Relaxed structures: Ti2NbN3

One point defect at a time was put into Ti2NbN3: N vacancy (next to 4 Nb and 2 Ti); Nb vacancy. The perfect cell has 30 atoms. Its lattice was held, and the atoms relaxed.

A neutral N vacancy (next to 4 Nb and 2 Ti) in Ti2NbN3 (I4/mmm), 30-atom cell, relaxed in PBE (VASP):
{"group": "I4/m", "cell": {"a": 6.829, "c": 12.913}, "sites": [["N", "4e", 0, 0, 0.3312], ["N", "8h", 0.0942, 0.7012, 0.5], ["N", "16i", 0.1013, 0.6986, 0.1703], ["Nb", "2b", 0, 0, 0.5], ["Nb", "8h", 0.0924, 0.7112, 0], ["Ti", "4e", 0, 0, 0.1674], ["Ti", "16i", 0.1036, 0.6974, 0.3332]]}

A neutral Nb vacancy in Ti2NbN3 (I4/mmm), 30-atom cell, relaxed in PBE (VASP):
{"group": "I4/m", "cell": {"a": 6.829, "c": 12.913}, "sites": [["N", "2a", 0, 0, 0], ["N", "4e", 0, 0, 0.3271], ["N", "8h", 0.0956, 0.6968, 0.5], ["N", "16i", 0.0986, 0.7009, 0.1692], ["Nb", "8h", 0.1176, 0.6981, 0], ["Ti", "4e", 0, 0, 0.1624], ["Ti", "16i", 0.0939, 0.7106, 0.3336]]}
